Relaxed structures: TaMo5

A uniaxial stress strained TaMo5 along [010]. Positive strain is tensile. Indices refer to the conventional cell of the ordered crystal (P2/m). On the cubic axes of the simpler crystal in which Ta and Mo aren't told apart, [010] is of the type <110>. The atoms and the rest of the lattice relaxed, so that the only stress is the imposed one.

TaMo5 (P2/m), -1.5% uniaxial strain along [010], relaxed in LDA (GPAW):
{"group": "P2/m", "cell": {"a": 2.728, "b": 4.35, "c": 7.704, "beta": 90.26}, "sites": [["Mo", "1f", 0, 0.5, 0.5], ["Mo", "2m", 0.3388, 0, 0.6633], ["Mo", "2n", 0.3354, 0.5, 0.1707], ["Ta", "1a", 0, 0, 0]]}

TaMo5 (P2/m), +1.5% uniaxial strain along [010], relaxed in LDA (GPAW):
{"group": "P2/m", "cell": {"a": 2.698, "b": 4.482, "c": 7.639, "beta": 90.17}, "sites": [["Mo", "1f", 0, 0.5, 0.5], ["Mo", "2m", 0.3397, 0, 0.3367], ["Mo", "2n", 0.3355, 0.5, 0.8299], ["Ta", "1a", 0, 0, 0]]}

TaMo5 (P2/m), +3% uniaxial strain along [010], relaxed in LDA (GPAW):
{"group": "P2/m", "cell": {"a": 2.684, "b": 4.548, "c": 7.611, "beta": 90.42}, "sites": [["Mo", "1f", 0, 0.5, 0.5], ["Mo", "2m", 0.34, 0, 0.3367], ["Mo", "2n", 0.3355, 0.5, 0.8301], ["Ta", "1a", 0, 0, 0]]}

TaMo5 (P2/m), +3% uniaxial strain along [010], other dimensions held, relaxed in LDA (GPAW):
{"group": "P2/m", "cell": {"a": 2.712, "b": 4.548, "c": 7.672, "beta": 90.08}, "sites": [["Mo", "1f", 0, 0.5, 0.5], ["Mo", "2m", 0.3402, 0, 0.6632], ["Mo", "2n", 0.3354, 0.5, 0.1701], ["Ta", "1a", 0, 0, 0]]}
